Relaxed structures: NbRhPtCu

Films of NbRhPtCu with (100) faces were cut to different thicknesses. Each has the bulk's composition, and bare surfaces. The in-plane lattice was held at the bulk's, and all atoms relaxed.

The (100) surface of NbRhPtCu (I-4m2), 3.9 Å film, relaxed in r2SCAN:
8
Lattice="7.4815 0 0 0 3.934 0 0 0 14.9511" pbc="T T F"
Pt 2.198 0 6.158
Cu 7.104 1.967 6.28
Nb 3.987 1.967 6.891
Rh 5.415 0 7.015
Rh 1.674 1.967 7.936
Nb 0.246 0 8.06
Cu 3.363 0 8.671
Pt 5.939 1.967 8.793

The (100) surface of NbRhPtCu (I-4m2), 3.9 Å film, relaxed in PBEsol:
8
Lattice="7.4794 0 0 0 3.9018 0 0 0 14.9511" pbc="T T F"
Pt 2.093 0 6.231
Cu 7.216 1.951 6.326
Nb 3.954 1.951 6.83
Rh 5.435 0 6.917
Rh 1.695 1.951 8.034
Nb 0.215 0 8.121
Cu 3.477 0 8.625
Pt 5.833 1.951 8.72

The (100) surface of NbRhPtCu (I-4m2), 5.9 Å film, relaxed in r2SCAN:
12
Lattice="7.4815 0 0 0 3.934 0 0 0 16.9022" pbc="T T F"
Pt 1.943 0 6.54
Rh 5.477 0 6.508
Cu 0.031 1.967 6.507
Nb 3.73 1.967 6.539
Cu 3.772 0 8.451
Nb 7.475 0 8.451
Rh 1.94 1.967 8.451
Pt 5.599 1.967 8.451
Pt 1.943 0 10.363
Rh 5.477 0 10.394
Cu 0.031 1.967 10.395
Nb 3.73 1.967 10.363

The (100) surface of NbRhPtCu (I-4m2), 5.9 Å film, relaxed in PBEsol:
12
Lattice="7.4794 0 0 0 3.9018 0 0 0 16.9022" pbc="T T F"
Rh 5.486 0 6.533
Cu 0.025 1.951 6.531
Nb 3.74 1.951 6.545
Pt 1.931 0 6.557
Cu 3.763 0 8.451
Nb 7.476 0 8.451
Rh 1.945 1.951 8.451
Pt 5.59 1.951 8.451
Pt 1.931 0 10.345
Rh 5.486 0 10.37
Cu 0.025 1.951 10.371
Nb 3.74 1.951 10.357

The (100) surface of NbRhPtCu (I-4m2), 7.8 Å film, relaxed in r2SCAN:
16
Lattice="7.4815 0 0 0 3.934 0 0 0 18.8532" pbc="T T F"
Pt 1.948 0 6.51
Rh 5.464 0 6.526
Cu 0.01 1.967 6.456
Nb 3.757 1.967 6.581
Nb 7.48 0 8.364
Rh 1.904 1.967 8.424
Cu 3.756 0 8.495
Pt 5.608 1.967 8.466
Pt 1.867 0 10.387
Rh 5.645 0 10.429
Cu 0.015 1.967 10.359
Nb 3.739 1.967 10.489
Nb 0.016 0 12.272
Rh 1.723 1.967 12.327
Pt 5.689 1.967 12.344
Cu 3.75 0 12.397

The (100) surface of NbRhPtCu (I-4m2), 7.8 Å film, relaxed in PBEsol:
16
Lattice="7.4794 0 0 0 3.9018 0 0 0 18.8532" pbc="T T F"
Pt 1.942 0 6.539
Cu 0.006 1.951 6.488
Rh 5.477 0 6.56
Nb 3.759 1.951 6.591
Nb 0 0 8.374
Rh 1.906 1.951 8.436
Cu 3.749 0 8.499
Pt 5.599 1.951 8.473
Pt 1.86 0 10.38
Rh 5.646 0 10.418
Cu 0.01 1.951 10.355
Nb 3.739 1.951 10.48
Nb 0.019 0 12.262
Rh 1.737 1.951 12.293
Pt 5.682 1.951 12.314
Cu 3.745 0 12.366
